Relaxed structures: HfZrSiGeO8

A uniaxial stress strained HfZrSiGeO8 along [110]. Positive strain is tensile. Indices refer to the conventional cell of the ordered crystal (I-4m2). The atoms and the rest of the lattice relaxed, so that the only stress is the imposed one.

HfZrSiGeO8 (I-4m2), -3% uniaxial strain along [110], relaxed in PBE (VASP):
{"group": "F222", "cell": {"a": 6.187, "b": 9.194, "c": 9.645}, "sites": [["Ge", "4c", 0.25, 0.25, 0.25], ["Hf", "4d", 0.25, 0.25, 0.75], ["O", "16k", 0.0522, 0.156, 0.1561], ["O", "16k", 0.1777, 0.092, 0.5922], ["Si", "4b", 0, 0, 0.5], ["Zr", "4a", 0, 0, 0]]}

HfZrSiGeO8 (I-4m2), -1.5% uniaxial strain along [110], relaxed in PBE (VASP):
{"group": "F222", "cell": {"a": 6.174, "b": 9.336, "c": 9.561}, "sites": [["Ge", "4c", 0.25, 0.25, 0.25], ["Hf", "4d", 0.25, 0.25, 0.75], ["O", "16k", 0.052, 0.156, 0.1561], ["O", "16k", 0.1778, 0.092, 0.592], ["Si", "4b", 0, 0, 0.5], ["Zr", "4a", 0, 0, 0]]}

HfZrSiGeO8 (I-4m2), +1.5% uniaxial strain along [110], relaxed in PBE (VASP):
{"group": "F222", "cell": {"a": 6.149, "b": 9.398, "c": 9.621}, "sites": [["Ge", "4d", 0.25, 0.25, 0.75], ["Hf", "4c", 0.25, 0.25, 0.25], ["O", "16k", 0.0515, 0.1562, 0.8436], ["O", "16k", 0.1783, 0.0917, 0.4083], ["Si", "4b", 0, 0, 0.5], ["Zr", "4a", 0, 0, 0]]}

HfZrSiGeO8 (I-4m2), +3% uniaxial strain along [110], relaxed in PBE (VASP):
{"group": "F222", "cell": {"a": 6.136, "b": 9.32, "c": 9.763}, "sites": [["Ge", "4d", 0.25, 0.25, 0.75], ["Hf", "4c", 0.25, 0.25, 0.25], ["O", "16k", 0.0511, 0.1561, 0.8433], ["O", "16k", 0.1786, 0.0916, 0.4087], ["Si", "4b", 0, 0, 0.5], ["Zr", "4a", 0, 0, 0]]}

HfZrSiGeO8 (I-4m2), +3% uniaxial strain along [110], other dimensions held, relaxed in PBE (VASP):
{"group": "F222", "cell": {"a": 6.161, "b": 9.478, "c": 9.763}, "sites": [["Ge", "4d", 0.25, 0.25, 0.75], ["Hf", "4c", 0.25, 0.25, 0.25], ["O", "16k", 0.0506, 0.1566, 0.843], ["O", "16k", 0.1789, 0.0911, 0.4091], ["Si", "4b", 0, 0, 0.5], ["Zr", "4a", 0, 0, 0]]}
